CaMnP2O7 (P-1)

The starting structure is Materials Project mp-18743.

VASP relaxed the atoms and the lattice in PBE+U, with PBE PAW potentials (O, P, Ca_pv, Mn_pv), a 520 eV cutoff, Gaussian smearing of 0.05 eV, U = 3.9 eV on Mn d and 4×4×4 k-points along the computed cell's own vectors. r2SCAN was run once at that geometry, with no U, from the same starting spins. The spins are collinear and spin–orbit coupling is left out, so no moment has an orbital part. An atom's moment is the part within a sphere round it, so the atoms' moments needn't add up to the cell's. In a test, such moments on V to Ni lay typically 0.2 to 0.4 μB from measured ordered moments. In a test, a search of spin orders like the one below ended with antiparallel spins for three in four known antiferromagnets, and with parallel ones for seven in eight ferromagnets.

Computing times, on virtual CPUs of a shared server
Method | k-points | Work | Runs | Total CPU time
PBE+U (VASP) | 4×4×4 | 1 cell of 22 atoms, relaxed | 3 | 1.9 h
r2SCAN (VASP) | 4×4×4 | 1 cell of 22 atoms, fixed geometry | 1 | 60 min
A total includes any relaxation, mostly from another method's geometry, and further runs for band edges, spin states, other properties or references, whose cells and meshes can differ.

The PBE+U formation energy is against the pure elements, each relaxed by the same method but with no U on Mn. It includes the fitted corrections of Wang et al. (2021) that the Materials Project uses: −0.687 eV for each O and −1.668 eV for each Mn. In a test on known compounds, such values lay typically 0.05 eV per atom from measured enthalpies, and over 0.18 in one case of ten. It doesn't show whether the crystal is stable against other compounds.

Property | Method and value
Net spin moment of the 22-atom cell | PBE+U gives 10.00 μB, r2SCAN gives 10.00 μB
Formation energy | PBE+U gives −2.915 eV/atom
Volume | PBE+U gives 12.40 Å³ per atom

In PBE+U the state given has parallel spins, and a gap at the computed k-points. Its spins started with sizes of 5 μB on Mn. The crystal was first relaxed from a start with parallel spins, and one other pattern of signs was then tried at that geometry. The first state is the one given. The other had antiparallel spins that cancel, and lay within 1 meV per atom of Mn of it, above or below. So small a difference leaves the true order open. The relaxation kept the symmetry of the atoms and their starting spins. Any distortions of under 0.02 Å were then averaged out.

The crystal is triclinic (P-1). Its 22-atom cell in extended XYZ format, in Å:
22
Lattice="6.6153 -0.0198 -0.0094 0.8629 6.6148 0.0232 0.4361 2.735 6.241" pbc="T T T"
O 5.799 5.294 2.994
O 2.116 4.036 3.261
O 6.917 2.642 4.452
O 0.997 6.688 1.803
O 4.241 2.818 2.58
O 3.673 6.512 3.675
O 2.98 4.362 0.97
O 4.934 4.968 5.285
O 6.714 4.446 0.882
O 1.201 4.884 5.373
O 5.31 6.61 0.869
O 2.604 2.72 5.386
O 1.967 2.09 1.652
O 5.948 7.24 4.603
P 1.521 3.577 4.675
P 6.393 5.753 1.58
P 5.047 6.07 4.222
P 2.867 3.26 2.033
Ca 5.998 2.236 1.053
Ca 1.916 7.094 5.202
Mn 4.744 2.772 4.762
Mn 3.171 6.558 1.493

Spin moments in μB, in the same order of atoms:
PBE+U: 0.00 0.00 0.02 0.02 0.01 0.01 0.01 0.01 0.00 0.00 0.02 0.02 0.02 0.02 0.01 0.01 0.01 0.01 0.00 0.00 4.66 4.66
r2SCAN: 0.00 0.00 0.02 0.02 0.02 0.02 0.02 0.02 0.00 0.00 0.04 0.04 0.02 0.02 0.01 0.01 0.01 0.01 0.00 0.00 4.61 4.61